Relaxed structures: HfPdSe4

Biaxial strain was applied to HfPdSe4 in the (100) plane. Positive strain is tensile. Indices refer to the conventional cell of the ordered crystal (P2/m). On the hexagonal axes of the simpler crystal in which Hf and Pd aren't told apart, (100) is of the type {0001}. The atoms and the rest of the lattice relaxed, so that the only stress is the imposed one.

HfPdSe4 (P2/m), +1% biaxial strain in the (100) plane, relaxed in rev-vdW-DF2 (VASP):
{"group": "P2/m", "cell": {"a": 5.81, "b": 3.79, "c": 6.231, "beta": 91.41}, "sites": [["Hf", "1f", 0, 0.5, 0.5], ["Pd", "1a", 0, 0, 0], ["Se", "2m", 0.2736, 0, 0.673], ["Se", "2n", 0.2516, 0.5, 0.1497]]}

HfPdSe4 (P2/m), +2% biaxial strain in the (100) plane, relaxed in rev-vdW-DF2 (VASP):
{"group": "P2/m", "cell": {"a": 5.745, "b": 3.827, "c": 6.292, "beta": 91.33}, "sites": [["Hf", "1f", 0, 0.5, 0.5], ["Pd", "1a", 0, 0, 0], ["Se", "2m", 0.2737, 0, 0.6728], ["Se", "2n", 0.2505, 0.5, 0.1494]]}
